Cu3PtAl12 (Im-3m)

This crystal was derived from CuAl3 (Cmmm; itself made from Al by substitution) by relaxing it anew from a structure of space group Pm-3m, then replacing 25% of the Cu by Pt in an ordered pattern.

The geometry is from PBE (VASP, 500 eV cutoff) under symmetry constraints. Values from the machine-learned potential PET-OMat-S follow a separate relaxation.

Computing times, on virtual CPUs of a shared server
Method | k-points | One run
PBE (VASP) | 6×6×6 | 4.2 min on 1 CPU
PET-OMat-S | n/a | under 1 s on 1 CPU
One run is the wall time to compute the 16-atom cell from scratch, at fixed geometry with those k-points, plus any analysis of its bands, orbitals and charges, which differs between methods.

The density of states is a broadened average over interpolated bands, and can be 20% or more from the value at the Fermi level itself.

Property | Method and value
Formation energy (eV/atom) | PBE gives −0.155, PET-OMat-S gives −0.135
Volume per atom (Å³) | PBE gives 15.16, PET-OMat-S gives 15.03
Bulk modulus (GPa) | PET-OMat-S gives 106
Density of states within 0.4 eV of E_F (states/eV per atom) | PBE gives 0.34

It has no band gap in PBE.

At 0 K, PET-OMat-S finds a vibration that is very soft or unstable. Its PBE energy of mixing from CuAl3 and PtAl3 in the Pm-3m structure is −5 meV/atom.

The crystal is cubic (Im-3m). Its primitive cell in extended XYZ format, in Å:
16
Lattice="3.9285 3.9285 3.9285 -3.9285 3.9285 -3.9285 -3.9285 3.9285 3.9285" pbc="T T T"
Al 0 1.982 1.982
Al -3.928 5.911 1.946
Al 0 5.875 5.875
Al 0 5.875 1.982
Al -1.946 3.928 -1.946
Al -1.946 3.928 1.946
Al -1.982 7.857 1.982
Al 1.946 3.928 1.946
Al -1.946 5.911 3.928
Al -1.982 5.875 0
Al -1.982 1.982 0
Al -5.875 5.875 0
Pt 0 0 0
Cu -3.928 3.928 0
Cu 0 3.928 3.928
Cu 0 3.928 0